Relaxed structures: Ti2NbRuAl4

One point defect at a time was put into Ti2NbRuAl4: Ti-on-Al antisite (next to 4 Al, 4 Nb and 4 Ti); H interstitial. The perfect cell has 32 atoms. Its lattice was held, and the atoms relaxed.

Ti2NbRuAl4 (Pmmm), relaxed in PBEsol:
{"group": "Pmmm", "cell": {"a": 3.927, "b": 3.949, "c": 7.869}, "sites": [["Al", "1a", 0, 0, 0], ["Al", "1h", 0.5, 0.5, 0.5], ["Al", "2r", 0, 0.5, 0.2646], ["Nb", "1f", 0.5, 0.5, 0], ["Ru", "1c", 0, 0, 0.5], ["Ti", "2s", 0.5, 0, 0.2661]]}

Ti2NbRuAl4 (Pmmm), relaxed in r2SCAN+SOC:
{"group": "Pmmm", "cell": {"a": 3.941, "b": 3.972, "c": 7.914}, "sites": [["Al", "1a", 0, 0, 0], ["Al", "1h", 0.5, 0.5, 0.5], ["Al", "2r", 0, 0.5, 0.2652], ["Nb", "1f", 0.5, 0.5, 0], ["Ru", "1c", 0, 0, 0.5], ["Ti", "2s", 0.5, 0, 0.2671]]}

A neutral Ti-on-Al antisite (next to 4 Al, 4 Nb and 4 Ti) in Ti2NbRuAl4 (Pmmm), 32-atom cell, relaxed in r2SCAN:
{"group": "Fmmm", "cell": {"a": 7.945, "b": 15.764, "c": 15.822}, "sites": [["Al", "4b", 0, 0, 0.5], ["Al", "8h", 0, 0.2497, 0], ["Al", "16j", 0.25, 0.25, 0.1334], ["Al", "16k", 0.25, 0.1249, 0.25], ["Al", "16n", 0.2469, 0, 0.3682], ["Nb", "16o", 0.2469, 0.126, 0.5], ["Ru", "8c", 0, 0.25, 0.25], ["Ru", "8i", 0, 0, 0.2445], ["Ti", "4a", 0, 0, 0], ["Ti", "16m", 0, 0.1256, 0.1322], ["Ti", "16m", 0, 0.1263, 0.3654]]}

A neutral Ti-on-Al antisite (next to 4 Al, 4 Nb and 4 Ti) in Ti2NbRuAl4 (Pmmm), 32-atom cell, relaxed in PBEsol:
{"group": "Fmmm", "cell": {"a": 7.898, "b": 15.708, "c": 15.737}, "sites": [["Al", "4b", 0, 0, 0.5], ["Al", "8h", 0, 0.2498, 0], ["Al", "16j", 0.25, 0.25, 0.1328], ["Al", "16k", 0.25, 0.1251, 0.25], ["Al", "16n", 0.2471, 0, 0.3683], ["Nb", "16o", 0.248, 0.1251, 0.5], ["Ru", "8c", 0, 0.25, 0.25], ["Ru", "8i", 0, 0, 0.245], ["Ti", "4a", 0, 0, 0], ["Ti", "16m", 0, 0.1255, 0.1315], ["Ti", "16m", 0, 0.1261, 0.3661]]}

A neutral Ti-on-Al antisite (next to 4 Al, 4 Nb and 4 Ti) in Ti2NbRuAl4 (Pmmm), 32-atom cell, relaxed in r2SCAN+SOC:
{"group": "Fmmm", "cell": {"a": 7.943, "b": 15.764, "c": 15.828}, "sites": [["Al", "4b", 0, 0, 0.5], ["Al", "8h", 0, 0.2497, 0], ["Al", "16j", 0.25, 0.25, 0.1334], ["Al", "16k", 0.25, 0.1249, 0.25], ["Al", "16n", 0.2469, 0, 0.3682], ["Nb", "16o", 0.2469, 0.1261, 0.5], ["Ru", "8c", 0, 0.25, 0.25], ["Ru", "8i", 0, 0, 0.2445], ["Ti", "4a", 0, 0, 0], ["Ti", "16m", 0, 0.1256, 0.1322], ["Ti", "16m", 0, 0.1263, 0.3654]]}

A neutral H interstitial in Ti2NbRuAl4 (Pmmm), 32-atom cell, relaxed in r2SCAN:
{"group": "Fmm2", "cell": {"a": 7.945, "b": 15.764, "c": 15.822}, "sites": [["Al", "4a", 0, 0, 0.1244], ["Al", "4a", 0, 0, 0.629], ["Al", "8c", 0, 0.1246, 0.7459], ["Al", "8c", 0, 0.1253, 0.5116], ["Al", "8c", 0, 0.1254, 0.0109], ["Al", "8c", 0, 0.1285, 0.245], ["Al", "8c", 0, 0.2487, 0.628], ["Al", "16e", 0.2492, 0.1252, 0.3789], ["H", "4a", 0, 0, 0.2613], ["Nb", "4a", 0, 0, 0.3813], ["Nb", "4a", 0, 0, 0.8785], ["Nb", "8c", 0, 0.249, 0.8788], ["Ru", "16e", 0.249, 0.125, 0.1288], ["Ti", "8b", 0.25, 0.25, 0.0121], ["Ti", "8b", 0.25, 0.25, 0.2451], ["Ti", "8d", 0.2478, 0, 0.2456], ["Ti", "8d", 0.2486, 0, 0.5119]]}

A neutral H interstitial in Ti2NbRuAl4 (Pmmm), 32-atom cell, relaxed in PBEsol:
{"group": "Fmm2", "cell": {"a": 7.898, "b": 15.708, "c": 15.737}, "sites": [["Al", "4a", 0, 0, 0.1245], ["Al", "4a", 0, 0, 0.629], ["Al", "8c", 0, 0.1247, 0.7462], ["Al", "8c", 0, 0.1254, 0.5112], ["Al", "8c", 0, 0.1254, 0.0105], ["Al", "8c", 0, 0.1286, 0.2455], ["Al", "8c", 0, 0.2487, 0.6279], ["Al", "16e", 0.2491, 0.1252, 0.3788], ["H", "4a", 0, 0, 0.2611], ["Nb", "4a", 0, 0, 0.3815], ["Nb", "4a", 0, 0, 0.8785], ["Nb", "8c", 0, 0.2489, 0.8788], ["Ru", "16e", 0.249, 0.125, 0.1288], ["Ti", "8b", 0.25, 0.25, 0.0115], ["Ti", "8b", 0.25, 0.25, 0.2456], ["Ti", "8d", 0.2483, 0, 0.2462], ["Ti", "8d", 0.2485, 0, 0.5114]]}

A neutral H interstitial in Ti2NbRuAl4 (Pmmm), 32-atom cell, relaxed in r2SCAN+SOC:
{"group": "Fmm2", "cell": {"a": 7.943, "b": 15.764, "c": 15.828}, "sites": [["Al", "4a", 0, 0, 0.1244], ["Al", "4a", 0, 0, 0.629], ["Al", "8c", 0, 0.1246, 0.7459], ["Al", "8c", 0, 0.1253, 0.5115], ["Al", "8c", 0, 0.1254, 0.0109], ["Al", "8c", 0, 0.1285, 0.245], ["Al", "8c", 0, 0.2487, 0.628], ["Al", "16e", 0.2492, 0.1252, 0.3789], ["H", "4a", 0, 0, 0.2614], ["Nb", "4a", 0, 0, 0.3813], ["Nb", "4a", 0, 0, 0.8785], ["Nb", "8c", 0, 0.249, 0.8788], ["Ru", "16e", 0.249, 0.125, 0.1288], ["Ti", "8b", 0.25, 0.25, 0.0121], ["Ti", "8b", 0.25, 0.25, 0.2451], ["Ti", "8d", 0.2478, 0, 0.2456], ["Ti", "8d", 0.2487, 0, 0.512]]}
